Relaxed structures: Pt2SSe3

One point defect at a time was put into Pt2SSe3: S vacancy; Se vacancy (site 3 of 3). The perfect cell has 24 atoms. Its lattice was held, and the atoms relaxed.

A neutral S vacancy in Pt2SSe3 (Pm), 24-atom cell, relaxed in PBE+D3(BJ) (VASP):
23
Lattice="-4.7795 0 6.4371 4.8014 0 6.457 -4.7904 7.4457 -0.0099" pbc="T T T"
Se -3.511 5.648 2.098
Pt -0.031 0.007 3.236
Pt -0.031 3.716 3.236
Pt -4.805 3.75 3.262
S -1.195 1.861 4.315
S -5.951 5.578 4.3
S -1.161 5.59 4.31
Se -3.497 0.027 5.325
Se -3.497 3.696 5.325
Se 1.314 0.028 5.374
Se 1.314 3.695 5.374
Pt -4.764 1.861 6.369
Pt -0.053 1.861 6.438
Pt -4.778 5.58 6.405
Pt 0.013 5.589 6.415
Se 3.503 0.025 7.475
Se -6.078 3.697 7.455
Se -1.319 3.758 7.589
Se -6.11 7.41 7.579
Se -3.5 5.521 8.545
Se -3.517 1.861 8.637
Se 1.166 1.861 8.641
Pt -4.794 7.418 9.709

A neutral Se vacancy (site 3 of 3) in Pt2SSe3 (Pm), 24-atom cell, relaxed in PBE+D3(BJ) (VASP):
23
Lattice="-4.7795 0 6.4371 4.8014 0 6.457 -4.7904 7.4457 -0.0099" pbc="T T T"
Se -3.556 5.609 2.138
Pt -0.011 3.729 3.248
Pt -0.076 0 3.255
S -5.987 5.561 4.349
S -1.154 5.595 4.282
S -1.197 1.885 4.359
Se -3.448 3.693 5.338
Se 1.343 3.752 5.348
Se -3.42 0 5.446
Se 1.272 0 5.381
Pt 0.005 1.838 6.425
Pt -4.789 1.867 6.397
Pt -4.786 5.607 6.416
Pt 0.001 5.578 6.407
Se 3.474 0 7.517
Se -1.291 3.681 7.513
Se -6.082 3.765 7.503
Se -3.545 1.836 8.585
Se 1.213 1.82 8.565
Se -3.577 5.626 8.555
Pt 0 0 9.689
Pt 0 3.717 9.696
S -1.143 1.851 10.729
